Relaxed structures: Mg2Zn5O7

In Mg2Zn5O7, one Mg atom in 6 (site 2 of 2) was replaced by Al, Cu or Y. All runs used one cell of 42 atoms, in which the atoms and the lattice relaxed.

Mg2Zn5O7 (R3m), relaxed in r2SCAN+rVV10:
{"group": "R3m", "cell": {"a": 3.214, "c": 54.996}, "sites": [["Mg", "3a", 0, 0, 0.0004], ["Mg", "3a", 0, 0, 0.2859], ["O", "3a", 0, 0, 0.1071], ["O", "3a", 0, 0, 0.2501], ["O", "3a", 0, 0, 0.3928], ["O", "3a", 0, 0, 0.5355], ["O", "3a", 0, 0, 0.6784], ["O", "3a", 0, 0, 0.8213], ["O", "3a", 0, 0, 0.9645], ["Zn", "3a", 0, 0, 0.1428], ["Zn", "3a", 0, 0, 0.4286], ["Zn", "3a", 0, 0, 0.5712], ["Zn", "3a", 0, 0, 0.7141], ["Zn", "3a", 0, 0, 0.8571]]}

Al substituting for Mg (site 2 of 2) in Mg2Zn5O7 (R3m), 1 in 6, relaxed in r2SCAN:
42
Lattice="0 -5.5932 -0.0021 -4.8415 -2.7966 -0.001 0 1.8575 -18.3434" pbc="T T T"
O 0 -3.891 -16.359
O -3.363 -3.657 -16.358
O -1.479 -0.86 -16.357
Mg -3.228 -5.599 -15.732
Mg -1.614 -2.803 -15.731
Al 0 -0.006 -15.744
O 0 -0.005 -13.971
O -3.228 -5.598 -13.813
O -1.614 -2.802 -13.812
Zn -1.624 -4.66 -13.092
Zn -3.217 -1.864 -13.091
Zn 0 -1.881 -13.091
O -1.603 -4.672 -11.161
O -3.238 -1.875 -11.16
O 0 -1.856 -11.16
Zn -3.221 -3.737 -10.468
Zn 0 -3.725 -10.468
Zn -1.621 -0.94 -10.467
O -3.226 -3.732 -8.507
O 0 -3.731 -8.507
O -1.616 -0.936 -8.506
Zn 0 -0.004 -7.851
Zn -3.228 -5.596 -7.848
Zn -1.613 -2.799 -7.847
O -3.229 -5.594 -5.866
O -1.612 -2.798 -5.865
O 0 -0.004 -5.868
Zn -1.613 -4.663 -5.242
Zn -3.228 -1.866 -5.241
Zn 0 -1.865 -5.231
O -1.614 -4.662 -3.236
O -3.228 -1.865 -3.235
O 0 -1.865 -3.22
Zn -3.223 -3.727 -2.634
Zn 0 -3.735 -2.634
Zn -1.619 -0.93 -2.633
O -3.211 -3.72 -0.591
O 0 -3.748 -0.591
O -1.63 -0.923 -0.59
Mg -3.246 -5.583 -0.074
Mg -1.596 -2.786 -0.072
Mg 0 -0.021 -0.072

Al substituting for Mg (site 2 of 2) in Mg2Zn5O7 (R3m), 1 in 6, relaxed in PBE:
42
Lattice="0 -5.6656 -0.0021 -4.9041 -2.8328 -0.001 0 1.8817 -18.5918" pbc="T T T"
O 0 -3.943 -16.574
O -3.407 -3.703 -16.574
O -1.497 -0.871 -16.573
Al 0 -0.006 -15.957
Mg -3.269 -5.672 -15.944
Mg -1.635 -2.839 -15.943
O 0 -0.005 -14.165
O -3.269 -5.671 -14.005
O -1.635 -2.838 -14.004
Zn -1.648 -4.719 -13.279
Zn -3.256 -1.886 -13.278
Zn 0 -1.909 -13.277
O -1.624 -4.732 -11.322
O -3.28 -1.899 -11.321
O 0 -1.881 -11.321
Zn -3.263 -3.785 -10.617
Zn 0 -3.774 -10.618
Zn -1.641 -0.952 -10.616
O -3.268 -3.781 -8.631
O 0 -3.779 -8.631
O -1.636 -0.948 -8.63
Zn -3.27 -5.668 -7.957
Zn -1.634 -2.835 -7.956
Zn 0 -0.004 -7.959
O 0 -0.004 -5.95
O -3.271 -5.667 -5.949
O -1.633 -2.834 -5.948
Zn -1.634 -4.723 -5.31
Zn -3.27 -1.891 -5.309
Zn 0 -1.89 -5.299
O -1.634 -4.722 -3.275
O -3.27 -1.89 -3.274
O 0 -1.889 -3.258
Zn -3.264 -3.775 -2.658
Zn 0 -3.784 -2.658
Zn -1.64 -0.942 -2.657
O -3.252 -3.767 -0.585
O 0 -3.797 -0.584
O -1.652 -0.935 -0.584
Mg -3.288 -5.654 -0.068
Mg -1.616 -2.822 -0.067
Mg 0 -0.022 -0.066

Al substituting for Mg (site 2 of 2) in Mg2Zn5O7 (R3m), 1 in 6, relaxed in r2SCAN+rVV10:
42
Lattice="0 -5.5782 -0.0022 -4.8282 -2.7891 -0.0011 0 1.852 -18.2864" pbc="T T T"
O 0 -3.88 -16.309
O -3.352 -3.648 -16.308
O -1.476 -0.859 -16.307
Mg -3.219 -5.585 -15.685
Mg -1.609 -2.796 -15.684
Al 0 -0.007 -15.693
O 0 -0.006 -13.922
O -3.219 -5.584 -13.769
O -1.609 -2.795 -13.767
Zn -1.619 -4.648 -13.049
Zn -3.209 -1.859 -13.048
Zn 0 -1.876 -13.048
O -1.598 -4.66 -11.123
O -3.23 -1.871 -11.122
O 0 -1.852 -11.121
Zn -3.211 -3.728 -10.434
Zn 0 -3.715 -10.434
Zn -1.617 -0.938 -10.433
O -3.217 -3.723 -8.479
O 0 -3.721 -8.479
O -1.611 -0.934 -8.478
Zn -3.22 -5.581 -7.824
Zn -1.609 -2.792 -7.823
Zn 0 -0.004 -7.827
O 0 -0.004 -5.85
O -3.221 -5.579 -5.849
O -1.608 -2.79 -5.848
Zn -1.609 -4.651 -5.228
Zn -3.22 -1.862 -5.227
Zn 0 -1.86 -5.216
O -1.609 -4.65 -3.228
O -3.219 -1.861 -3.227
O 0 -1.86 -3.212
Zn -3.214 -3.717 -2.628
Zn 0 -3.725 -2.628
Zn -1.614 -0.928 -2.627
O -3.203 -3.71 -0.592
O 0 -3.738 -0.592
O -1.626 -0.921 -0.591
Mg -3.237 -5.568 -0.074
Mg -1.592 -2.779 -0.073
Mg 0 -0.021 -0.072

Y substituting for Mg (site 2 of 2) in Mg2Zn5O7 (R3m), 1 in 6, relaxed in r2SCAN:
42
Lattice="0 -5.6563 -0.0024 -4.8963 -2.8282 -0.0012 0 1.8776 -18.4326" pbc="T T T"
O -3.169 -3.834 -16.56
O 0 -3.671 -16.559
O -1.727 -1.006 -16.559
Mg -3.264 -5.665 -15.843
Mg -1.632 -2.837 -15.842
Y 0 -0.009 -15.763
O -3.264 -5.66 -13.887
O -1.632 -2.832 -13.886
O 0 -0.004 -13.659
Zn -1.691 -4.683 -13.061
Zn 0 -1.958 -13.059
Zn -3.205 -1.855 -13.059
O -1.645 -4.71 -11.127
O -3.251 -1.882 -11.126
O 0 -1.904 -11.126
Zn -3.275 -3.768 -10.466
Zn 0 -3.787 -10.466
Zn -1.621 -0.94 -10.465
O -3.267 -3.773 -8.499
O 0 -3.775 -8.499
O -1.63 -0.945 -8.498
Zn -3.263 -5.66 -7.878
Zn -1.633 -2.831 -7.877
Zn 0 -0.002 -7.868
O -3.262 -5.66 -5.889
O -1.634 -2.832 -5.887
O 0 0 -5.881
Zn -1.633 -4.715 -5.289
Zn -3.263 -1.887 -5.288
Zn 0 -1.889 -5.3
O -1.632 -4.715 -3.276
O -3.264 -1.887 -3.275
O 0 -1.888 -3.293
Zn -3.27 -3.776 -2.712
Zn 0 -3.766 -2.712
Zn -1.626 -0.948 -2.711
O -3.284 -3.783 -0.677
O 0 -3.75 -0.677
O -1.613 -0.955 -0.676
Mg -3.24 -5.671 -0.169
Mg 0 -5.63 -0.169
Mg -1.656 -2.843 -0.168

Y substituting for Mg (site 2 of 2) in Mg2Zn5O7 (R3m), 1 in 6, relaxed in PBE:
42
Lattice="0 -5.7291 -0.0023 -4.9594 -2.8646 -0.0011 0 1.9022 -18.6811" pbc="T T T"
O -3.217 -3.878 -16.771
O 0 -3.725 -16.771
O -1.742 -1.014 -16.77
Mg -3.306 -5.737 -16.053
Mg -1.653 -2.872 -16.052
Y 0 -0.008 -15.994
O -3.306 -5.733 -14.077
O -1.653 -2.869 -14.076
O 0 -0.004 -13.881
Zn -1.71 -4.746 -13.251
Zn 0 -1.979 -13.249
Zn -3.25 -1.881 -13.249
O -1.664 -4.772 -11.293
O -3.295 -1.907 -11.292
O 0 -1.927 -11.292
Zn -3.315 -3.818 -10.616
Zn 0 -3.833 -10.616
Zn -1.644 -0.954 -10.615
O -3.309 -3.822 -8.625
O 0 -3.824 -8.625
O -1.651 -0.957 -8.623
Zn -3.305 -5.733 -7.986
Zn -1.654 -2.868 -7.984
Zn 0 -0.002 -7.977
O -3.305 -5.732 -5.97
O -1.655 -2.868 -5.969
O 0 0 -5.963
Zn -1.654 -4.776 -5.354
Zn -3.306 -1.911 -5.353
Zn 0 -1.913 -5.364
O -1.653 -4.776 -3.311
O -3.306 -1.911 -3.31
O 0 -1.912 -3.327
Zn -3.312 -3.824 -2.733
Zn 0 -3.814 -2.733
Zn -1.647 -0.959 -2.731
O -3.325 -3.831 -0.665
O 0 -3.799 -0.665
O -1.634 -0.967 -0.664
Mg -3.283 -5.744 -0.161
Mg 0 -5.703 -0.161
Mg -1.677 -2.879 -0.16

Y substituting for Mg (site 2 of 2) in Mg2Zn5O7 (R3m), 1 in 6, relaxed in r2SCAN+rVV10:
42
Lattice="0 -5.6409 -0.0026 -4.8827 -2.8204 -0.0013 0 1.8716 -18.3707" pbc="T T T"
O -3.16 -3.825 -16.507
O 0 -3.662 -16.506
O -1.722 -1.004 -16.505
Mg -3.255 -5.65 -15.791
Mg -1.627 -2.83 -15.79
Y 0 -0.01 -15.704
O -3.255 -5.645 -13.84
O -1.628 -2.825 -13.839
O 0 -0.004 -13.601
Zn -1.688 -4.67 -13.015
Zn 0 -1.954 -13.014
Zn -3.195 -1.85 -13.014
O -1.642 -4.697 -11.086
O -3.241 -1.876 -11.085
O 0 -1.901 -11.085
Zn -3.267 -3.758 -10.431
Zn 0 -3.778 -10.43
Zn -1.616 -0.937 -10.429
O -3.258 -3.763 -8.469
O 0 -3.766 -8.469
O -1.625 -0.943 -8.467
Zn -3.254 -5.645 -7.853
Zn -1.629 -2.824 -7.852
Zn 0 -0.002 -7.84
O -3.253 -5.645 -5.869
O -1.63 -2.824 -5.868
O 0 0 -5.86
Zn -1.629 -4.702 -5.273
Zn -3.254 -1.882 -5.271
Zn 0 -1.884 -5.285
O -1.628 -4.703 -3.267
O -3.255 -1.882 -3.265
O 0 -1.883 -3.285
Zn -3.262 -3.766 -2.706
Zn 0 -3.756 -2.706
Zn -1.621 -0.945 -2.705
O -3.275 -3.773 -0.678
O 0 -3.74 -0.678
O -1.608 -0.953 -0.677
Mg -3.232 -5.656 -0.17
Mg 0 -5.615 -0.17
Mg -1.651 -2.835 -0.169
